Ta3VN5 (Cm)

Ta3VN5 was modelled from Nb4N5 (I4/m) by replacing 25% of the Nb by V in an ordered pattern, then replacing Nb by Ta.

The geometry is from r2SCAN (VASP, 520 eV cutoff) under symmetry constraints. Values from the machine-learned potential MACE-MPA-0 follow a separate relaxation.

Computing times, on virtual CPUs of a shared Intel Xeon server
Method | k-points | One run
r2SCAN (VASP) | 8×8×8 | not given
MACE-MPA-0 | n/a | under 1 s on 1 CPU
PBEsol+DMFT (w2dynamics) | 10×10×10 | 11 min on 8 CPUs
One run is the wall time to compute the 9-atom cell from scratch, at fixed geometry with those k-points, plus any analysis of its bands, orbitals and charges, which differs between methods. DMFT's k-points and times are for primitive cells, which can have fewer atoms, and one run covers its bands and all the iterations of its loop.

The density of states is a broadened average over interpolated bands, and can be 20% or more from the value at the Fermi level itself.

Method | Formation energy (eV/atom) | Volume per atom (Å³) | Bulk modulus (GPa) | Density of states at E_F (states/eV per atom)
r2SCAN | −1.270 | 10.82 | n/a | 0.26
MACE-MPA-0 | −1.069 | 10.92 | 230 | n/a

It has no band gap in r2SCAN, and the states at the Fermi level are mainly V d and Ta d. Dynamical mean-field theory (PBEsol+DMFT in w2dynamics; U = 5.8 eV and J = 0.64 eV on V d; a static U of 6 eV on N p) describes the paramagnet at 600 K. Such results depend on U and J, and some true Mott insulators stay metals. The paramagnet is a Fermi liquid. It has a mass enhancement of 1.7 and no large unscreened d moment.

At 0 K, MACE-MPA-0 finds no imaginary vibration in a supercell of 72 atoms.

The crystal is monoclinic (Cm). Its primitive cell in POSCAR format:
Ta3VN5
1.0
-3.4222 3.3762 2.106
3.4222 -3.3762 2.106
3.4246 3.3784 -2.106
N V Ta
5 1 3
Direct
0.0018 0.9963 0.9981
0.1877 0.5965 0.7841
0.8094 0.4071 0.2165
0.4045 0.1957 0.6002
0.5957 0.8116 0.4073
0.0961 0.2709 0.367
0.885 0.7123 0.5974
0.7239 0.1091 0.833
0.2959 0.9005 0.1964